Relaxed structures: Pb2SeTe

Hydrostatic pressure was applied to Pb2SeTe. The atoms and the lattice relaxed at each pressure.

Pb2SeTe (R-3m), at 0.5 GPa, relaxed in PBEsol (Quantum ESPRESSO):
{"group": "R-3m", "cell": {"a": 4.416, "c": 21.606}, "sites": [["Pb", "6c", 0, 0, 0.2445], ["Se", "3b", 0, 0, 0.5], ["Te", "3a", 0, 0, 0]]}

Pb2SeTe (R-3m), at 1 GPa, relaxed in PBEsol (Quantum ESPRESSO):
{"group": "R-3m", "cell": {"a": 4.402, "c": 21.535}, "sites": [["Pb", "6c", 0, 0, 0.2444], ["Se", "3b", 0, 0, 0.5], ["Te", "3a", 0, 0, 0]]}

Pb2SeTe (R-3m), at 2 GPa, relaxed in PBEsol (Quantum ESPRESSO):
{"group": "R-3m", "cell": {"a": 4.376, "c": 21.399}, "sites": [["Pb", "6c", 0, 0, 0.2444], ["Se", "3b", 0, 0, 0.5], ["Te", "3a", 0, 0, 0]]}
